Relaxed structures: MgSiN2

The crystal structure of MgSiN2 was changed from Pna21 to R-3m or I-42d. The composition was held, and the atoms and the lattice relaxed within each structure's symmetry.

MgSiN2 (R-3m), relaxed in PBE+D4 (CP2K):
{"group": "R-3m", "cell": {"a": 2.837, "c": 14.588}, "sites": [["Mg", "3a", 0, 0, 0], ["N", "6c", 0, 0, 0.2368], ["Si", "3b", 0, 0, 0.5]]}

MgSiN2 (I-42d), relaxed in PBE+D4 (CP2K):
{"group": "I-42d", "cell": {"a": 4.618, "c": 8.011}, "sites": [["Mg", "4a", 0, 0, 0], ["N", "8d", 0.1871, 0.75, 0.625], ["Si", "4b", 0, 0, 0.5]]}
